Relaxed structures: TiGe2

Films of TiGe2 with (001) faces were cut to different thicknesses. Each has the bulk's composition, and bare surfaces. The in-plane lattice was held at the bulk's, and all atoms relaxed.

The (001) surface of TiGe2 (Fddd), 4.4 Å film, relaxed in PBEsol (GPAW):
6
Lattice="4.9419 0 0 -2.4103 4.3143 0 0 0 15.1818" pbc="T T F"
Ge 0.026 1.635 6.412
Ge 2.506 2.679 6.412
Ti 2.471 0 6.767
Ti 0 0 8.415
Ge 2.497 1.635 8.77
Ge 0.035 2.679 8.77

The (001) surface of TiGe2 (Fddd), 6.5 Å film, relaxed in PBEsol (GPAW):
9
Lattice="4.9419 0 0 -2.4103 4.3143 0 0 0 17.3635" pbc="T T F"
Ge -0.009 1.409 6.392
Ge 2.54 2.905 6.392
Ti 2.471 0 6.548
Ti 0 0 8.682
Ge 2.481 1.444 8.682
Ge 0.05 2.87 8.682
Ti -1.205 2.157 10.816
Ge 1.235 0.68 10.972
Ge 1.297 3.634 10.972

The (001) surface of TiGe2 (Fddd), 8.7 Å film, relaxed in PBEsol (GPAW):
12
Lattice="4.9419 0 0 -2.4103 4.3143 0 0 0 19.5453" pbc="T T F"
Ge -0.015 1.371 6.386
Ge 2.547 2.943 6.386
Ti 2.471 0 6.537
Ge 2.495 1.47 8.633
Ge 0.037 2.844 8.633
Ti 0 0 8.708
Ti -1.205 2.157 10.837
Ge 1.242 0.687 10.913
Ge 1.29 3.628 10.913
Ti 1.266 2.157 13.008
Ge 3.752 0.786 13.159
Ge -1.221 3.528 13.159

The (001) surface of TiGe2 (Fddd), 10.9 Å film, relaxed in PBEsol (GPAW):
15
Lattice="4.9419 0 0 -2.4103 4.3143 0 0 0 21.727" pbc="T T F"
Ge -0.01 1.375 6.376
Ge 2.542 2.939 6.376
Ti 2.471 0 6.536
Ge 2.503 1.473 8.633
Ge 0.029 2.841 8.633
Ti 0 0 8.698
Ge 1.253 0.714 10.864
Ti -1.205 2.157 10.864
Ge 1.278 3.6 10.864
Ti 1.266 2.157 13.029
Ge 3.742 0.746 13.094
Ge -1.21 3.568 13.094
Ti 2.471 0 15.191
Ge 0.06 1.495 15.351
Ge 2.471 2.819 15.351
